Relaxed structures: BiAlO3

Hydrostatic pressure was applied to BiAlO3. The atoms and the lattice relaxed at each pressure.

BiAlO3 (P4mm), relaxed in HSE06 (VASP):
{"group": "P4mm", "cell": {"a": 3.613, "c": 4.516}, "sites": [["Al", "1b", 0.5, 0.5, 0.4565], ["Bi", "1a", 0, 0, 0.0192], ["O", "1b", 0.5, 0.5, 0.8473], ["O", "2c", 0, 0.5, 0.3386]]}

BiAlO3 (P4mm), relaxed in mBEEF (VASP):
{"group": "P4mm", "cell": {"a": 3.609, "c": 4.599}, "sites": [["Al", "1b", 0.5, 0.5, 0.4584], ["Bi", "1a", 0, 0, 0.0231], ["O", "1b", 0.5, 0.5, 0.8407], ["O", "2c", 0, 0.5, 0.3391]]}

BiAlO3 (P4mm), relaxed in r2SCAN+SOC (VASP):
{"group": "P4mm", "cell": {"a": 3.621, "c": 4.478}, "sites": [["Al", "1b", 0.5, 0.5, 0.4541], ["Bi", "1a", 0, 0, 0.0145], ["O", "1b", 0.5, 0.5, 0.8499], ["O", "2c", 0, 0.5, 0.3409]]}

BiAlO3 (P4mm), relaxed in CAM-B3LYP (VASP):
{"group": "P4mm", "cell": {"a": 3.607, "c": 4.586}, "sites": [["Al", "1b", 0.5, 0.5, 0.4597], ["Bi", "1a", 0, 0, 0.0242], ["O", "1b", 0.5, 0.5, 0.8418], ["O", "2c", 0, 0.5, 0.3373]]}

BiAlO3 (P4mm), at 5 GPa, relaxed in HSE06 (VASP):
{"group": "P4mm", "cell": {"a": 3.692, "c": 3.931}, "sites": [["Al", "1b", 0.5, 0.5, 0.419], ["Bi", "1a", 0, 0, 0.9892], ["O", "1b", 0.5, 0.5, 0.8814], ["O", "2c", 0, 0.5, 0.3554]]}

BiAlO3 (P4mm), at 5 GPa, relaxed in PBEsol (VASP):
{"group": "P4mm", "cell": {"a": 3.714, "c": 3.857}, "sites": [["Al", "1b", 0.5, 0.5, 0.4112], ["Bi", "1a", 0, 0, 0.9779], ["O", "1b", 0.5, 0.5, 0.8874], ["O", "2c", 0, 0.5, 0.3619]]}

BiAlO3 (P4mm), at 5 GPa, relaxed in r2SCAN (VASP):
{"group": "P4mm", "cell": {"a": 3.711, "c": 3.894}, "sites": [["Al", "1b", 0.5, 0.5, 0.4146], ["Bi", "1a", 0, 0, 0.9833], ["O", "1b", 0.5, 0.5, 0.8841], ["O", "2c", 0, 0.5, 0.3592]]}

BiAlO3 (P4mm), at 5 GPa, relaxed in PBEsol+D3(BJ) (Quantum ESPRESSO):
{"group": "P4mm", "cell": {"a": 3.697, "c": 3.79}, "sites": [["Al", "1b", 0.5, 0.5, 0.4077], ["Bi", "1a", 0, 0, 0.9685], ["O", "1b", 0.5, 0.5, 0.8903], ["O", "2c", 0, 0.5, 0.367]]}

BiAlO3 (P4mm), at 5 GPa, relaxed in r2SCAN+SOC (VASP):
{"group": "P4mm", "cell": {"a": 3.707, "c": 3.891}, "sites": [["Al", "1b", 0.5, 0.5, 0.4141], ["Bi", "1a", 0, 0, 0.9838], ["O", "1b", 0.5, 0.5, 0.8841], ["O", "2c", 0, 0.5, 0.3592]]}

BiAlO3 (P4mm), at 5 GPa, relaxed in WC (SIESTA):
{"group": "P4mm", "cell": {"a": 3.737, "c": 3.794}, "sites": [["Al", "1b", 0.5, 0.5, 0.4046], ["Bi", "1a", 0, 0, 0.9552], ["O", "1b", 0.5, 0.5, 0.8927], ["O", "2c", 0, 0.5, 0.3739]]}

BiAlO3 (P4mm), at 10 GPa, relaxed in HSE06 (VASP):
{"group": "P4mm", "cell": {"a": 3.684, "c": 3.824}, "sites": [["Al", "1b", 0.5, 0.5, 0.4121], ["Bi", "1a", 0, 0, 0.9799], ["O", "1b", 0.5, 0.5, 0.8867], ["O", "2c", 0, 0.5, 0.3608]]}

BiAlO3 (P4mm), at 10 GPa, relaxed in PBEsol (VASP):
{"group": "P4mm", "cell": {"a": 3.693, "c": 3.792}, "sites": [["Al", "1b", 0.5, 0.5, 0.4084], ["Bi", "1a", 0, 0, 0.9699], ["O", "1b", 0.5, 0.5, 0.8901], ["O", "2c", 0, 0.5, 0.366]]}

BiAlO3 (P4mm), at 10 GPa, relaxed in r2SCAN (VASP):
{"group": "P4mm", "cell": {"a": 3.695, "c": 3.816}, "sites": [["Al", "1b", 0.5, 0.5, 0.4101], ["Bi", "1a", 0, 0, 0.9754], ["O", "1b", 0.5, 0.5, 0.8878], ["O", "2c", 0, 0.5, 0.3635]]}

BiAlO3 (P4mm), at 10 GPa, relaxed in PBEsol+D3(BJ) (Quantum ESPRESSO):
{"group": "P4mm", "cell": {"a": 3.674, "c": 3.739}, "sites": [["Al", "1b", 0.5, 0.5, 0.406], ["Bi", "1a", 0, 0, 0.9605], ["O", "1b", 0.5, 0.5, 0.8921], ["O", "2c", 0, 0.5, 0.3709]]}

BiAlO3 (P4mm), at 10 GPa, relaxed in mBEEF (VASP):
{"group": "P4mm", "cell": {"a": 3.682, "c": 3.859}, "sites": [["Al", "1b", 0.5, 0.5, 0.4135], ["Bi", "1a", 0, 0, 0.9831], ["O", "1b", 0.5, 0.5, 0.8838], ["O", "2c", 0, 0.5, 0.36]]}

BiAlO3 (P4mm), at 10 GPa, relaxed in r2SCAN+SOC (VASP):
{"group": "P4mm", "cell": {"a": 3.691, "c": 3.813}, "sites": [["Al", "1b", 0.5, 0.5, 0.4096], ["Bi", "1a", 0, 0, 0.976], ["O", "1b", 0.5, 0.5, 0.8877], ["O", "2c", 0, 0.5, 0.3635]]}

BiAlO3 (P4mm), at 10 GPa, relaxed in CAM-B3LYP (VASP):
{"group": "P4mm", "cell": {"a": 3.677, "c": 3.881}, "sites": [["Al", "1b", 0.5, 0.5, 0.4175], ["Bi", "1a", 0, 0, 0.9862], ["O", "1b", 0.5, 0.5, 0.8827], ["O", "2c", 0, 0.5, 0.357]]}

BiAlO3 (P4mm), at 10 GPa, relaxed in WC (SIESTA):
{"group": "P4mm", "cell": {"a": 3.712, "c": 3.745}, "sites": [["Al", "1b", 0.5, 0.5, 0.4035], ["Bi", "1a", 0, 0, 0.9453], ["O", "1b", 0.5, 0.5, 0.8943], ["O", "2c", 0, 0.5, 0.3786]]}

BiAlO3 (P4mm), at 20 GPa, relaxed in HSE06 (VASP):
{"group": "P4mm", "cell": {"a": 3.647, "c": 3.724}, "sites": [["Al", "1b", 0.5, 0.5, 0.4079], ["Bi", "1a", 0, 0, 0.9671], ["O", "1b", 0.5, 0.5, 0.891], ["O", "2c", 0, 0.5, 0.3672]]}

BiAlO3 (P4mm), at 20 GPa, relaxed in PBEsol (VASP):
{"group": "P4mm", "cell": {"a": 3.651, "c": 3.704}, "sites": [["Al", "1b", 0.5, 0.5, 0.4056], ["Bi", "1a", 0, 0, 0.9559], ["O", "1b", 0.5, 0.5, 0.8932], ["O", "2c", 0, 0.5, 0.3729]]}

BiAlO3 (P4mm), at 20 GPa, relaxed in r2SCAN (VASP):
{"group": "P4mm", "cell": {"a": 3.657, "c": 3.723}, "sites": [["Al", "1b", 0.5, 0.5, 0.4067], ["Bi", "1a", 0, 0, 0.9627], ["O", "1b", 0.5, 0.5, 0.8915], ["O", "2c", 0, 0.5, 0.3698]]}

BiAlO3 (P4mm), at 20 GPa, relaxed in PBEsol+D3(BJ) (Quantum ESPRESSO):
{"group": "P4mm", "cell": {"a": 3.63, "c": 3.663}, "sites": [["Al", "1b", 0.5, 0.5, 0.4042], ["Bi", "1a", 0, 0, 0.9459], ["O", "1b", 0.5, 0.5, 0.8947], ["O", "2c", 0, 0.5, 0.3778]]}

BiAlO3 (P4mm), at 20 GPa, relaxed in mBEEF (VASP):
{"group": "P4mm", "cell": {"a": 3.65, "c": 3.738}, "sites": [["Al", "1b", 0.5, 0.5, 0.4076], ["Bi", "1a", 0, 0, 0.9699], ["O", "1b", 0.5, 0.5, 0.8893], ["O", "2c", 0, 0.5, 0.3668]]}

BiAlO3 (P4mm), at 20 GPa, relaxed in r2SCAN+SOC (VASP):
{"group": "P4mm", "cell": {"a": 3.652, "c": 3.721}, "sites": [["Al", "1b", 0.5, 0.5, 0.4063], ["Bi", "1a", 0, 0, 0.9636], ["O", "1b", 0.5, 0.5, 0.8913], ["O", "2c", 0, 0.5, 0.3696]]}

BiAlO3 (P4mm), at 20 GPa, relaxed in CAM-B3LYP (VASP):
{"group": "P4mm", "cell": {"a": 3.65, "c": 3.744}, "sites": [["Al", "1b", 0.5, 0.5, 0.4095], ["Bi", "1a", 0, 0, 0.9725], ["O", "1b", 0.5, 0.5, 0.8891], ["O", "2c", 0, 0.5, 0.3646]]}

BiAlO3 (P4mm), at 20 GPa, relaxed in WC (SIESTA):
{"group": "P4mm", "cell": {"a": 3.665, "c": 3.672}, "sites": [["Al", "1b", 0.5, 0.5, 0.4015], ["Bi", "1a", 0, 0, 0.9219], ["O", "1b", 0.5, 0.5, 0.8976], ["O", "2c", 0, 0.5, 0.3897]]}
